Crystal record: SrHfIr2Al (I-4m2)

The starting structure is a calculated one from the Alexandria database (agm005022512).

How was it computed?
Our DFT code relaxed the cell in r2SCAN, with our DFT code's soft PAW datasets, plane waves to 500 eV, Gaussian smearing of 0.1 eV. A copy was also relaxed with PBEsol (our DFT code).

Computing times, on virtual CPUs of a shared AMD EPYC server
Method | k-points | One run
r2SCAN (our DFT code) | 8×8×8 | 55 s on 1 CPU
PBEsol (our DFT code) | 8×8×8 | 37 s on 1 CPU
v2-sregTM (VASP) | 8×8×8 | not given
LAK (VASP) | 8×8×8 | not given
HSE06 (our DFT code) | 7×7×7 | 67 s on 4 CPUs
One run is the wall time to compute the 5-atom cell from scratch, at fixed geometry with those k-points, plus any analysis of its bands, orbitals and charges, which differs between methods.

The plasma energy is the unscreened one, from the bands' slopes on the Fermi surface, which was sampled on a fine grid of its own, and not on the k-mesh. It is not the plasmon's energy, which is shifted by transitions between bands. Among metals that have been measured, Drude fits to optical data mostly come within 10% of such values for simple and noble metals. They are up to about 40% lower for transition metals and their compounds, and lower still for strongly correlated ones. The mean over directions is a root mean square. Spin-orbit coupling can matter with Hf and Ir: in tests on metals with 5d elements, it lowered the plasma energy by 5% typically and 17% at most. The resistivity is only the part that phonons cause in a perfect, ordered crystal, by the Boltzmann equation with harmonic phonons and no thermal expansion. In tests, half of 74 compounds measured 1.1 to 2 times r2SCAN's value, or 1.2 to 2.1 times PBEsol's, in part from their defects. A quarter measured more, carbides often several times as much, and a few about a third less than was computed. Spin-orbit coupling is left out, and can matter with Hf or Ir: in tests with Ta, W, Re, Ir and Pt, leaving it out put the resistivity 4 to 36% low. The mean over directions is the inverse of the mean conductivity, and is near a polycrystal's value.

Where are the atoms?
The crystal is tetragonal, I-4m2 (No. 119), with a = 4.272 Å, c = 11.373 Å. Its sites are Al 2d (1/2, 0, 1/4); Sr 2a (0, 0, 0); Hf 2c (0, 1/2, 1/4); Ir 4e (0, 0, 0.3846).

What is known of its stability?
At 0 K, r2SCAN finds no imaginary vibration in a supercell of 135 atoms.

What does the calculation predict?
Property | Method and value
Formation energy (eV/atom) | r2SCAN gives −0.799, PBEsol gives −0.670
Volume per atom (Å³) | r2SCAN gives 20.76, PBEsol gives 20.36
Resistivity from phonons at 300 K (mean over directions), in μΩ cm | r2SCAN gives 24.8, PBEsol gives 23.4
Drude plasma energy (mean over directions), in eV | r2SCAN gives 3.66, PBEsol gives 3.63

It has no band gap in r2SCAN. It has none in HSE06 either.